Tetragonal SrPbTi2S6 from first principles

The starting structure is that of SrTiO3 (Pm-3m), with half of the Sr replaced by Pb and O replaced by S in one ordered arrangement.

The geometry is from PBEsol (GPAW, 550 eV cutoff) under symmetry constraints. Single-point runs followed with rSCAN (VASP). Values from the machine-learned potential PET-MAD-S 1.6 follow a separate relaxation.

Computing times, on virtual CPUs of a shared server
Method | k-points | One run
PBEsol (GPAW) | 7×7×4 | 2.6 min on 8 CPUs
rSCAN (VASP) | 7×7×4 | not given
PET-MAD-S 1.6 | n/a | under 1 s on 1 CPU
One run is the wall time to compute the 10-atom cell from scratch, at fixed geometry with those k-points, plus any analysis of its bands, orbitals and charges, which differs between methods.

A machine-learned potential finds that this structure, once disturbed, distorts and gains at least 110 meV per atom. The density of states is a broadened average over interpolated bands, and can be 20% or more from the value at the Fermi level itself. The formation energy's elemental references include the S8 molecule. The k-mesh alone can make changes of about 3% in the density of states, so its trend here is hardly resolved.

{"space_group": "P4/mmm (No. 123)", "abc_angstrom": [4.708, 4.708, 9.429], "angles": [90, 90, 90], "sites": [["S", "4i", 0, 0.5, 0.2479], ["S", "1c", 0.5, 0.5, 0], ["S", "1d", 0.5, 0.5, 0.5], ["Ti", "2h", 0.5, 0.5, 0.2502], ["Sr", "1b", 0, 0, 0.5], ["Pb", "1a", 0, 0, 0]]}

Method | Formation energy (eV/atom) | Volume per atom (Å³) | Density of states at E_F (states/eV per atom)
PBEsol | −1.209 | 20.90 | 0.29
PET-MAD-S 1.6 | −1.414 | 21.70 | n/a
rSCAN | n/a | n/a | 0.22

It has no band gap in PBEsol, and the states at the Fermi level are mainly S p and Ti d.

At 0 K, PET-MAD-S 1.6 finds it unstable, with imaginary vibration at the zone centre (down to 116i cm⁻¹).